Relaxed structures: Ir2Pd

One point defect at a time was put into Ir2Pd: Pd vacancy; Ir-on-Pd antisite; Ir vacancy. The perfect cell has 27 atoms. Its lattice was held, and the atoms relaxed.

A neutral Pd vacancy in Ir2Pd (I4/mmm), 27-atom cell, relaxed in PBE (VASP):
{"group": "I4/mmm", "cell": {"a": 8.265, "c": 11.689}, "sites": [["Ir", "4e", 0, 0, 0.1718], ["Ir", "16m", 0.1645, 0.1645, 0.3264], ["Ir", "16n", 0, 0.3359, 0.1711], ["Pd", "8h", 0.1679, 0.1679, 0], ["Pd", "8j", 0, 0.3192, 0.5]]}

A neutral Ir-on-Pd antisite in Ir2Pd (I4/mmm), 27-atom cell, relaxed in PBE (VASP):
{"group": "I4/mmm", "cell": {"a": 8.265, "c": 11.689}, "sites": [["Ir", "2b", 0, 0, 0.5], ["Ir", "4e", 0, 0, 0.1711], ["Ir", "16m", 0.1651, 0.1651, 0.3293], ["Ir", "16n", 0, 0.3326, 0.173], ["Pd", "8h", 0.1663, 0.1663, 0], ["Pd", "8j", 0, 0.3329, 0.5]]}

A neutral Ir vacancy in Ir2Pd (I4/mmm), 27-atom cell, relaxed in PBE (VASP):
{"group": "I4mm", "cell": {"a": 8.265, "c": 11.689}, "sites": [["Ir", "2a", 0, 0, 0.8305], ["Ir", "8c", 0.1594, 0.1594, 0.321], ["Ir", "8c", 0.168, 0.168, 0.6742], ["Ir", "8d", 0, 0.3333, 0.8293], ["Ir", "8d", 0, 0.3338, 0.1724], ["Pd", "2a", 0, 0, 0.4988], ["Pd", "8c", 0.1656, 0.1656, 0.0039], ["Pd", "8d", 0, 0.3325, 0.4987]]}
